Relaxed structures: ScAlN2

One point defect at a time was put into ScAlN2: N vacancy (site 6 of 6); Al vacancy (site 1 of 3). The perfect cell has 48 atoms. Its lattice was held, and the atoms relaxed.

ScAlN2 (Pmm2), relaxed in r2SCAN (VASP):
{"group": "Pmm2", "cell": {"a": 3.013, "b": 4.374, "c": 9.057}, "sites": [["Al", "1b", 0, 0.5, 0.3377], ["Al", "1c", 0.5, 0, 0.4995], ["Al", "1c", 0.5, 0, 0.8303], ["N", "1a", 0, 0, 0.3499], ["N", "1a", 0, 0, 0.6651], ["N", "1a", 0, 0, 0.9882], ["N", "1d", 0.5, 0.5, 0.1807], ["N", "1d", 0.5, 0.5, 0.4857], ["N", "1d", 0.5, 0.5, 0.8302], ["Sc", "1b", 0, 0.5, 0.6592], ["Sc", "1b", 0, 0.5, 0.9984], ["Sc", "1c", 0.5, 0, 0.175]]}

A neutral N vacancy (site 6 of 6) in ScAlN2 (Pmm2), 48-atom cell, spin-polarized, relaxed in r2SCAN (VASP):
{"group": "Fmm2", "cell": {"a": 8.749, "b": 12.054, "c": 18.113}, "sites": [["Al", "8b", 0.25, 0.25, 0.2104], ["Al", "8b", 0.25, 0.25, 0.3748], ["Al", "8c", 0, 0.1249, 0.9558], ["Al", "8c", 0, 0.1308, 0.4534], ["Al", "8d", 0.2481, 0, 0.7092], ["Al", "8d", 0.2488, 0, 0.3755], ["N", "4a", 0, 0, 0.0342], ["N", "4a", 0, 0, 0.2103], ["N", "4a", 0, 0, 0.3847], ["N", "4a", 0, 0, 0.7095], ["N", "4a", 0, 0, 0.8827], ["N", "8c", 0, 0.2488, 0.8819], ["N", "8c", 0, 0.2495, 0.5343], ["N", "8c", 0, 0.2499, 0.2103], ["N", "16e", 0.2479, 0.1246, 0.45], ["N", "16e", 0.2492, 0.1244, 0.6308], ["N", "16e", 0.2498, 0.1253, 0.2926], ["Sc", "8b", 0.25, 0.25, 0.0388], ["Sc", "8c", 0, 0.1243, 0.7952], ["Sc", "8c", 0, 0.1244, 0.126], ["Sc", "8c", 0, 0.1247, 0.2943], ["Sc", "8c", 0, 0.1285, 0.6275], ["Sc", "8d", 0.2464, 0, 0.0372]]}

A neutral N vacancy (site 6 of 6) in ScAlN2 (Pmm2), 48-atom cell, spin-polarized, relaxed in PBEsol (Quantum ESPRESSO):
{"group": "Fmm2", "cell": {"a": 8.702, "b": 12.029, "c": 18.023}, "sites": [["Al", "8b", 0.25, 0.25, 0.2102], ["Al", "8b", 0.25, 0.25, 0.3747], ["Al", "8c", 0, 0.1252, 0.9563], ["Al", "8c", 0, 0.1298, 0.4543], ["Al", "8d", 0.2481, 0, 0.7089], ["Al", "8d", 0.2493, 0, 0.375], ["N", "4a", 0, 0, 0.0353], ["N", "4a", 0, 0, 0.2102], ["N", "4a", 0, 0, 0.3838], ["N", "4a", 0, 0, 0.7094], ["N", "4a", 0, 0, 0.8822], ["N", "8c", 0, 0.2491, 0.8816], ["N", "8c", 0, 0.2494, 0.5354], ["N", "8c", 0, 0.25, 0.2102], ["N", "16e", 0.2484, 0.1245, 0.4508], ["N", "16e", 0.2491, 0.1243, 0.6297], ["N", "16e", 0.2499, 0.1253, 0.2924], ["Sc", "8b", 0.25, 0.25, 0.0392], ["Sc", "8c", 0, 0.1243, 0.1259], ["Sc", "8c", 0, 0.1244, 0.7952], ["Sc", "8c", 0, 0.1246, 0.2943], ["Sc", "8c", 0, 0.1288, 0.6275], ["Sc", "8d", 0.2456, 0, 0.0372]]}

A neutral Al vacancy (site 1 of 3) in ScAlN2 (Pmm2), 48-atom cell, relaxed in r2SCAN (VASP):
{"group": "Fmm2", "cell": {"a": 8.749, "b": 12.054, "c": 18.113}, "sites": [["Al", "4a", 0, 0, 0.1226], ["Al", "4a", 0, 0, 0.4607], ["Al", "4a", 0, 0, 0.6245], ["Al", "8c", 0, 0.2455, 0.9598], ["Al", "8c", 0, 0.2471, 0.6249], ["Al", "16e", 0.2496, 0.1248, 0.2061], ["N", "8b", 0.25, 0.25, 0.1328], ["N", "8b", 0.25, 0.25, 0.2835], ["N", "8b", 0.25, 0.25, 0.46], ["N", "8c", 0, 0.1238, 0.6996], ["N", "8c", 0, 0.1238, 0.2006], ["N", "8c", 0, 0.1253, 0.5454], ["N", "8c", 0, 0.1271, 0.3788], ["N", "8c", 0, 0.1346, 0.8743], ["N", "8c", 0, 0.1377, 0.0493], ["N", "8d", 0.2215, 0, 0.4602], ["N", "8d", 0.2469, 0, 0.132], ["N", "8d", 0.2495, 0, 0.7847], ["Sc", "4a", 0, 0, 0.2888], ["Sc", "4a", 0, 0, 0.7905], ["Sc", "8c", 0, 0.2482, 0.2869], ["Sc", "16e", 0.2446, 0.1234, 0.0439], ["Sc", "16e", 0.2464, 0.1234, 0.8768]]}

A neutral Al vacancy (site 1 of 3) in ScAlN2 (Pmm2), 48-atom cell, relaxed in PBEsol (Quantum ESPRESSO):
{"group": "Fmm2", "cell": {"a": 8.702, "b": 12.029, "c": 18.023}, "sites": [["Al", "4a", 0, 0, 0.1218], ["Al", "4a", 0, 0, 0.4602], ["Al", "4a", 0, 0, 0.6242], ["Al", "8c", 0, 0.2458, 0.9597], ["Al", "8c", 0, 0.2473, 0.6249], ["Al", "16e", 0.2498, 0.1248, 0.2066], ["N", "8b", 0.25, 0.25, 0.1323], ["N", "8b", 0.25, 0.25, 0.2847], ["N", "8b", 0.25, 0.25, 0.4599], ["N", "8c", 0, 0.1237, 0.2013], ["N", "8c", 0, 0.1238, 0.7004], ["N", "8c", 0, 0.1257, 0.5448], ["N", "8c", 0, 0.1268, 0.378], ["N", "8c", 0, 0.1341, 0.8736], ["N", "8c", 0, 0.1369, 0.049], ["N", "8d", 0.2236, 0, 0.4602], ["N", "8d", 0.2478, 0, 0.1314], ["N", "8d", 0.2495, 0, 0.7858], ["Sc", "4a", 0, 0, 0.2889], ["Sc", "4a", 0, 0, 0.7907], ["Sc", "8c", 0, 0.2481, 0.2872], ["Sc", "16e", 0.2446, 0.1235, 0.0438], ["Sc", "16e", 0.2463, 0.1235, 0.8767]]}
